Relaxed structures: Ga2TeSe

The amount of Zn in Ga2TeSe was varied, by putting it in place of one Ga atom (site 7 of 8) in cells of 64 and 16 atoms. In each cell the atoms and the lattice relaxed.

Ga2TeSe (P3m1), relaxed in PBE+D3(BJ) (GPAW):
{"group": "P3m1", "cell": {"a": 3.938, "c": 32.413}, "sites": [["Ga", "1a", 0, 0, 0.0434], ["Ga", "1a", 0, 0, 0.4574], ["Ga", "1a", 0, 0, 0.533], ["Ga", "1a", 0, 0, 0.9681], ["Ga", "1b", "1/3", "2/3", 0.217], ["Ga", "1b", "1/3", "2/3", 0.2929], ["Ga", "1c", "2/3", "1/3", 0.7065], ["Ga", "1c", "2/3", "1/3", 0.7821], ["Se", "1a", 0, 0, 0.1828], ["Se", "1a", 0, 0, 0.3269], ["Se", "1a", 0, 0, 0.6723], ["Se", "1b", "1/3", "2/3", 0.4232], ["Te", "1a", 0, 0, 0.8236], ["Te", "1b", "1/3", "2/3", 0.5744], ["Te", "1c", "2/3", "1/3", 0.0848], ["Te", "1c", "2/3", "1/3", 0.9265]]}

Zn substituting for Ga (site 7 of 8) in Ga2TeSe (P3m1), 3.12% Zn, spin-polarized, relaxed in PBE+D3(BJ) (GPAW):
{"group": "P3m1", "cell": {"a": 7.881, "c": 32.127}, "sites": [["Ga", "1a", 0, 0, 0.0406], ["Ga", "1a", 0, 0, 0.4573], ["Ga", "1a", 0, 0, 0.5336], ["Ga", "1b", "1/3", "2/3", 0.7073], ["Ga", "1b", "1/3", "2/3", 0.7835], ["Ga", "1c", "2/3", "1/3", 0.2155], ["Ga", "1c", "2/3", "1/3", 0.2922], ["Ga", "3d", 0, 0.5, 0.5336], ["Ga", "3d", 0.1667, 0.3334, 0.2923], ["Ga", "3d", 0.1668, 0.3337, 0.2157], ["Ga", "3d", 0.3336, 0.1668, 0.7074], ["Ga", "3d", 0.3338, 0.1669, 0.7837], ["Ga", "3d", 0.5, 0, 0.4573], ["Ga", "3d", 0.5027, 0.0055, 0.0436], ["Ga", "3d", 0.5035, 0.0069, 0.9674], ["Se", "1a", 0, 0, 0.1816], ["Se", "1a", 0, 0, 0.3266], ["Se", "1a", 0, 0, 0.673], ["Se", "1c", "2/3", "1/3", 0.4229], ["Se", "3d", 0.0002, 0.5001, 0.1813], ["Se", "3d", 0.1667, 0.3333, 0.4229], ["Se", "3d", 0.5001, 0.0001, 0.6728], ["Se", "3d", 0.5001, 0.0002, 0.3266], ["Te", "1a", 0, 0, 0.8252], ["Te", "1b", "1/3", "2/3", 0.0832], ["Te", "1b", "1/3", "2/3", 0.9277], ["Te", "1c", "2/3", "1/3", 0.5753], ["Te", "3d", 0.0004, 0.5002, 0.8254], ["Te", "3d", 0.1667, 0.3333, 0.5753], ["Te", "3d", 0.3304, 0.1652, 0.0854], ["Te", "3d", 0.3319, 0.166, 0.9254], ["Zn", "1a", 0, 0, 0.9663]]}

Zn substituting for Ga (site 7 of 8) in Ga2TeSe (P3m1), 12.5% Zn, relaxed in PBE+D3(BJ) (GPAW):
16
Lattice="3.9228 0 0 -1.9614 3.3973 0 0 0 32.0368" pbc="T T T"
Ga 0 0 1.28
Te 1.961 1.132 2.682
Se 0 0 5.76
Ga 0 2.265 6.876
Ga 0 2.265 9.336
Se 0 0 10.448
Se 0 2.265 13.55
Ga 0 0 14.666
Ga 0 0 17.115
Te 0 2.265 18.463
Se 0 0 21.61
Ga 1.961 1.132 22.731
Ga 1.961 1.132 25.183
Te 0 0 26.541
Te 1.961 1.132 29.638
Zn 0 0 30.894
